Relaxed structures: LaAu10Ag2

One point defect at a time was put into LaAu10Ag2: Ag vacancy (site 2 of 2); La interstitial; H interstitial. The perfect cell has 26 atoms. Its lattice was held, and the atoms relaxed.

LaAu10Ag2 (P-1), relaxed in r2SCAN:
{"group": "P-1", "cell": {"a": 5.621, "b": 7.232, "c": 7.235, "alpha": 81.41, "beta": 67.35, "gamma": 67.3}, "sites": [["Ag", "1b", 0, 0, 0.5], ["Ag", "1f", 0.5, 0, 0.5], ["Au", "1c", 0, 0.5, 0], ["Au", "1e", 0.5, 0.5, 0], ["Au", "2i", 0.0017, 0.3439, 0.651], ["Au", "2i", 0.2848, 0.2142, 0.2169], ["Au", "2i", 0.345, 0.6559, 0.651], ["Au", "2i", 0.4983, 0.787, 0.2157], ["La", "1a", 0, 0, 0]]}

LaAu10Ag2 (P-1), relaxed in PBEsol:
{"group": "P-1", "cell": {"a": 5.549, "b": 7.153, "c": 7.157, "alpha": 81.46, "beta": 67.39, "gamma": 67.39}, "sites": [["Ag", "1c", 0, 0.5, 0], ["Ag", "1e", 0.5, 0.5, 0], ["Au", "1b", 0, 0, 0.5], ["Au", "1f", 0.5, 0, 0.5], ["Au", "2i", 0.0021, 0.6494, 0.3461], ["Au", "2i", 0.2845, 0.2173, 0.2146], ["Au", "2i", 0.3465, 0.6494, 0.6538], ["Au", "2i", 0.4982, 0.2168, 0.7859], ["La", "1a", 0, 0, 0]]}

A neutral Ag vacancy (site 2 of 2) in LaAu10Ag2 (P-1), 26-atom cell, relaxed in r2SCAN:
25
Lattice="2.8207 -6.6758 0.0079 2.8231 -0.0069 6.6822 -8.4217 -6.659 -0.0127" pbc="T T T"
Au -4.201 -10.001 -0.004
La 2.778 -6.682 0.046
Au -1.4 -3.334 -0.001
Au 1.384 -3.295 0.049
Au -5.591 -8.074 1.432
Au 0.028 -8.065 1.467
Au 0.11 -5.285 1.489
Au -5.637 -5.2 1.478
Au -2.727 -8.938 2.314
Au -2.785 -4.406 2.31
Au 2.709 -4.431 2.408
Au -0.237 -2.249 2.415
Ag -4.2 -6.667 3.334
Ag 4.125 -6.714 3.29
Ag -1.282 -6.636 3.398
Au 0.134 -8.919 4.28
Au 0.26 -4.425 4.265
Au -2.851 -11.072 4.361
Au -5.614 -8.928 4.357
Au -2.762 -8.133 5.189
Au 2.733 -8.065 5.199
Au -2.808 -5.26 5.235
Au 2.816 -5.285 5.22
La 0.065 -6.668 6.641
Au -1.362 -3.379 6.631

A neutral Ag vacancy (site 2 of 2) in LaAu10Ag2 (P-1), 26-atom cell, relaxed in PBEsol:
25
Lattice="2.7863 -6.612 0.0079 2.7873 -0.0075 6.6082 -8.3124 -6.5926 -0.013" pbc="T T T"
Au -4.145 -9.903 -0.004
La 2.755 -6.613 0.024
Au -1.382 -3.301 -0.001
Au 1.369 -3.287 0.01
Au -5.54 -8.02 1.433
Au 0.072 -7.99 1.475
Au -5.557 -5.161 1.452
Au 0.102 -5.227 1.476
Au -2.695 -8.865 2.312
Au -2.73 -4.341 2.31
Au 2.681 -4.368 2.367
Au -0.162 -2.253 2.37
Ag -4.144 -6.601 3.296
Ag 4.067 -6.634 3.253
Ag -1.256 -6.588 3.361
Au 0.129 -8.854 4.246
Au 0.187 -4.357 4.235
Au -2.807 -10.95 4.289
Au 2.754 -2.269 4.296
Au -2.731 -8.042 5.141
Au 2.708 -7.994 5.138
Au 2.739 -5.232 5.138
Au -2.748 -5.183 5.159
La 0.055 -6.609 6.59
Au -1.344 -3.323 6.596

A neutral La interstitial in LaAu10Ag2 (P-1), 26-atom cell, relaxed in r2SCAN:
27
Lattice="2.8207 -6.6758 0.0079 2.8231 -0.0069 6.6822 -8.4217 -6.659 -0.0127" pbc="T T T"
Au 1.447 -3.453 0.064
Au -4.146 -3.404 0.08
La -0.427 -7.036 0.287
Au -2.982 -11.606 1.663
Au -5.746 -8.384 1.742
Au -2.534 -5.027 1.731
Au -0.151 -1.693 1.691
Au -2.798 -8.707 2.069
Au 0.088 -4.522 2.185
Au 2.816 -4.451 2.288
Au -0.015 -9.08 2.427
Ag 1.464 -6.653 3.293
Ag -4.209 -6.582 3.265
Ag -1.323 -6.759 3.407
Ag 1.426 -0.023 3.397
Au -2.702 -10.937 4.257
Au 0.078 -2.214 4.404
Au -5.614 -8.825 4.472
Au -2.739 -4.633 4.606
Au -2.995 -8.31 4.945
Au 0.204 -4.939 4.916
Au 0.272 -8.413 5.018
Au 3.031 -4.991 5
La -5.106 -6.307 6.391
Au -1.387 -9.935 6.596
Au 1.443 -3.226 6.617
La -1.349 -6.67 6.675

A neutral La interstitial in LaAu10Ag2 (P-1), 26-atom cell, relaxed in PBEsol:
27
Lattice="2.7863 -6.612 0.0079 2.7873 -0.0075 6.6082 -8.3124 -6.5926 -0.013" pbc="T T T"
Au -4.098 -3.355 0.076
Au 1.429 -3.421 0.06
La -0.403 -6.97 0.295
Au -2.927 -11.52 1.644
Au -5.669 -8.272 1.699
Au -2.522 -4.974 1.711
Au -0.133 -1.669 1.666
Au -2.775 -8.65 2.071
Au 0.074 -4.445 2.178
Au 2.796 -4.38 2.274
Au -0.003 -8.996 2.399
Ag 1.445 -6.577 3.231
Ag -4.153 -6.523 3.247
Ag -1.306 -6.69 3.351
Ag 1.409 -0.032 3.386
Au -2.679 -10.824 4.207
Au 0.067 -2.211 4.345
Au -5.522 -8.775 4.395
Au -2.695 -4.571 4.542
Au -2.931 -8.227 4.901
Au 0.197 -4.907 4.873
Au 0.258 -8.317 4.958
Au 2.973 -4.954 4.953
La -5.051 -6.246 6.309
Au -1.362 -9.855 6.53
Au 1.425 -3.194 6.544
La -1.318 -6.604 6.6

A neutral H interstitial in LaAu10Ag2 (P-1), 26-atom cell, relaxed in r2SCAN:
27
Lattice="2.8207 -6.6758 0.0079 2.8231 -0.0069 6.6822 -8.4217 -6.659 -0.0127" pbc="T T T"
Au -4.234 -10.05 0
La -2.832 -6.729 0.001
Au 1.38 -3.321 0.032
Au -5.588 -8.095 1.43
Au -5.605 -5.253 1.448
Au -0.05 -8.157 1.485
Au -0.038 -5.183 1.556
Au -2.831 -9.004 2.335
Au -2.822 -4.421 2.302
Au 2.811 -4.411 2.324
Au -0.035 -2.322 2.35
Ag -4.218 -6.682 3.349
Ag 1.389 -6.723 3.331
Ag 1.395 -0.042 3.317
Ag -1.423 -6.711 3.361
Au -5.595 -8.976 4.315
Au -2.804 -11.081 4.366
Au -0.034 -9.018 4.352
Au -0.006 -4.422 4.368
Au 2.81 -5.173 5.113
Au 2.791 -8.151 5.193
Au -2.809 -8.122 5.242
Au -2.814 -5.286 5.253
H 2.814 -6.072 6.666
Au -1.412 -3.357 6.66
Au 1.41 -3.296 6.667
La 2.818 -0.062 6.681

A neutral H interstitial in LaAu10Ag2 (P-1), 26-atom cell, relaxed in PBEsol:
27
Lattice="2.7863 -6.612 0.0079 2.7873 -0.0075 6.6082 -8.3124 -6.5926 -0.013" pbc="T T T"
Au -4.172 -9.932 -0.001
La -2.818 -6.642 0.001
Au 1.366 -3.296 0.02
Au -5.534 -8.021 1.422
Au -5.544 -5.194 1.43
Au -0.034 -8.073 1.472
Au -0.025 -5.152 1.501
Au -2.792 -8.914 2.316
Au -2.785 -4.344 2.305
Au 2.775 -4.343 2.314
Au -0.036 -2.304 2.325
Ag -4.165 -6.614 3.305
Ag -1.399 -6.628 3.32
Ag 1.377 -6.639 3.3
Ag 1.374 -0.029 3.286
Au -2.759 -10.945 4.296
Au -5.538 -8.895 4.268
Au -0.018 -8.924 4.297
Au 0.001 -4.344 4.297
Au 2.765 -8.063 5.148
Au 2.778 -5.14 5.094
Au -2.773 -8.04 5.173
Au -2.78 -5.215 5.18
H 2.779 -6.22 6.59
Au -1.392 -3.323 6.592
Au 1.385 -3.288 6.601
La 2.799 -0.042 6.607
